Relaxed structures: Li4AgF5

In Li4AgF5, every Ag atom was replaced by Na, Cu or Au. Each began in the structure of Li4AgF5, and the atoms and the lattice relaxed within its symmetry.

Li4AuF5 (R-3m), held on the lattice of Li4AgF5, relaxed in PBE (VASP):
{"group": "R-3m", "cell": {"a": 2.929, "c": 38.762}, "sites": [["Au", "3a", 0, 0, 0], ["F", "3b", 0, 0, 0.5], ["F", "6c", 0, 0, 0.1082], ["F", "6c", 0, 0, 0.2823], ["Li", "6c", 0, 0, 0.1959], ["Li", "6c", 0, 0, 0.4119]]}
